Relaxed structures: Zr4CrAlN2

In Zr4CrAlN2, every Zr atom was replaced by Ti, Mo or Hf. Each began in the structure of Zr4CrAlN2, and the atoms and the lattice relaxed within its symmetry.

Zr4CrAlN2 (P-6m2), relaxed in r2SCAN (VASP) (doubtful):
{"group": "P-6m2", "cell": {"a": 3.226, "c": 13.968}, "sites": [["Al", "1e", "2/3", "1/3", 0], ["Cr", "1d", "1/3", "2/3", 0.5], ["N", "2g", 0, 0, 0.2557], ["Zr", "2h", "1/3", "2/3", 0.1665], ["Zr", "2i", "2/3", "1/3", 0.3567]]}

Zr4CrAlN2 (P-6m2), relaxed in r2SCAN-L (VASP) (doubtful):
{"group": "P-6m2", "cell": {"a": 3.225, "c": 13.977}, "sites": [["Al", "1e", "2/3", "1/3", 0], ["Cr", "1d", "1/3", "2/3", 0.5], ["N", "2g", 0, 0, 0.2555], ["Zr", "2h", "1/3", "2/3", 0.1652], ["Zr", "2i", "2/3", "1/3", 0.3557]]}

Ti4CrAlN2 (P-6m2), spin-polarized, unstable to distortion according to a learned potential, relaxed in PBEsol (Quantum ESPRESSO):
{"group": "P-6m2", "cell": {"a": 2.935, "c": 13.425}, "sites": [["Al", "1e", "2/3", "1/3", 0], ["Cr", "1d", "1/3", "2/3", 0.5], ["N", "2g", 0, 0, 0.2524], ["Ti", "2h", "1/3", "2/3", 0.1664], ["Ti", "2i", "2/3", "1/3", 0.3417]]}

Mo4CrAlN2 (P-6m2), unstable to distortion according to a learned potential, relaxed in r2SCAN (VASP):
{"group": "P-6m2", "cell": {"a": 2.825, "c": 14.481}, "sites": [["Al", "1e", "2/3", "1/3", 0], ["Cr", "1d", "1/3", "2/3", 0.5], ["Mo", "2h", "1/3", "2/3", 0.1553], ["Mo", "2i", "2/3", "1/3", 0.3487], ["N", "2g", 0, 0, 0.2516]]}

Mo4CrAlN2 (P-6m2), unstable to distortion according to a learned potential, relaxed in r2SCAN-L (VASP):
{"group": "P-6m2", "cell": {"a": 2.832, "c": 14.485}, "sites": [["Al", "1e", "2/3", "1/3", 0], ["Cr", "1d", "1/3", "2/3", 0.5], ["Mo", "2h", "1/3", "2/3", 0.1548], ["Mo", "2i", "2/3", "1/3", 0.3488], ["N", "2g", 0, 0, 0.2513]]}

Hf4CrAlN2 (P-6m2), relaxed in r2SCAN (VASP) (doubtful):
{"group": "P-6m2", "cell": {"a": 3.151, "c": 13.971}, "sites": [["Al", "1e", "2/3", "1/3", 0], ["Cr", "1d", "1/3", "2/3", 0.5], ["Hf", "2h", "1/3", "2/3", 0.164], ["Hf", "2i", "2/3", "1/3", 0.3535], ["N", "2g", 0, 0, 0.2549]]}

Hf4CrAlN2 (P-6m2), relaxed in r2SCAN-L (VASP) (doubtful):
{"group": "P-6m2", "cell": {"a": 3.151, "c": 14.024}, "sites": [["Al", "1e", "2/3", "1/3", 0], ["Cr", "1d", "1/3", "2/3", 0.5], ["Hf", "2h", "1/3", "2/3", 0.1625], ["Hf", "2i", "2/3", "1/3", 0.3522], ["N", "2g", 0, 0, 0.2545]]}
